Relaxed structures: Ge2Si

Biaxial strain was applied to Ge2Si in the (0001) plane. Positive strain is tensile. Indices refer to the conventional cell of the ordered crystal (P3m1). On the cubic axes of the simpler crystal in which Si and Ge aren't told apart, (0001) is of the type {111}. The atoms and the rest of the lattice relaxed, so that the only stress is the imposed one.

Ge2Si (P3m1), +1.5% biaxial strain in the (0001) plane, relaxed in PBEsol (GPAW):
{"group": "P3m1", "cell": {"a": 4.019, "c": 9.636}, "sites": [["Ge", "1a", 0, 0, 0.003], ["Ge", "1b", "1/3", "2/3", 0.3323], ["Ge", "1c", "2/3", "1/3", 0.6619], ["Ge", "1c", "2/3", "1/3", 0.9177], ["Si", "1a", 0, 0, 0.2525], ["Si", "1b", "1/3", "2/3", 0.5826]]}

Ge2Si (P3m1), +3% biaxial strain in the (0001) plane, relaxed in PBEsol (GPAW):
{"group": "P3m1", "cell": {"a": 4.078, "c": 9.575}, "sites": [["Ge", "1a", 0, 0, 0.0019], ["Ge", "1b", "1/3", "2/3", 0.3313], ["Ge", "1c", "2/3", "1/3", 0.661], ["Ge", "1c", "2/3", "1/3", 0.9187], ["Si", "1a", 0, 0, 0.2535], ["Si", "1b", "1/3", "2/3", 0.5836]]}

Ge2Si (P3m1), +4.5% biaxial strain in the (0001) plane, relaxed in PBEsol (GPAW):
{"group": "P3m1", "cell": {"a": 4.138, "c": 9.523}, "sites": [["Ge", "1a", 0, 0, 0.0011], ["Ge", "1b", "1/3", "2/3", 0.3306], ["Ge", "1c", "2/3", "1/3", 0.6602], ["Ge", "1c", "2/3", "1/3", 0.9196], ["Si", "1a", 0, 0, 0.2542], ["Si", "1b", "1/3", "2/3", 0.5843]]}

Ge2Si (P3m1), +4.5% biaxial strain in the (0001) plane, other dimensions held, relaxed in PBEsol (GPAW):
{"group": "P3m1", "cell": {"a": 4.138, "c": 9.693}, "sites": [["Ge", "1a", 0, 0, 0.002], ["Ge", "1b", "1/3", "2/3", 0.3314], ["Ge", "1c", "2/3", "1/3", 0.6611], ["Ge", "1c", "2/3", "1/3", 0.9188], ["Si", "1a", 0, 0, 0.2533], ["Si", "1b", "1/3", "2/3", 0.5834]]}
